Computed properties of IrPd3Ge4 (Pm)

The starting structure is a calculated one from the Open Quantum Materials Database.

VASP relaxed the cell in r2SCAN, with PBE PAW potentials (Ge_d, Pd, Ir), a 500 eV cutoff, Gaussian smearing of 0.1 eV. A copy was also relaxed with PBEsol (VASP) and the machine-learned potential SevenNet-l3i5.

Computing times, on virtual CPUs of a shared Intel Xeon server
Method | k-points | One run
r2SCAN (VASP) | 7×11×6 | not given
r2SCAN (GPAW) | 7×11×6 | 6.6 min on 8 CPUs
PBEsol (VASP) | 7×11×6 | not given
SevenNet-l3i5 | n/a | under 1 s on 1 CPU
One run is the wall time to compute the 8-atom cell from scratch, at fixed geometry with those k-points, plus any analysis of its bands, orbitals and charges, which differs between methods.

The density of states is a broadened average over interpolated bands, and can be 20% or more from the value at the Fermi level itself.

The crystal is monoclinic (Pm). Its primitive cell in extended XYZ format, in Å:
8
Lattice="5.7173 0 -0.0007 0 3.5676 0 -0.0225 0 6.2643" pbc="T T T"
Ge 3.926 0 1.664
Ge 1.018 0 3.868
Ge 4.671 1.784 4.844
Ge 1.71 1.784 0.663
Pd 2.855 0 5.514
Pd 5.689 1.784 2.421
Pd 2.838 1.784 3.103
Ir -0.021 0 6.259

Formation energy (eV/atom): r2SCAN gives −0.428, PBEsol gives −0.480, SevenNet-l3i5 gives −0.427
Volume per atom (Å³): r2SCAN gives 15.97, PBEsol gives 15.68, SevenNet-l3i5 gives 16.52
Bulk modulus (GPa): SevenNet-l3i5 gives 120
Density of states at E_F (states/eV per atom): r2SCAN gives 0.25, PBEsol gives 0.26

It has no band gap in r2SCAN.

At 0 K, SevenNet-l3i5 finds a vibration that is very soft or unstable.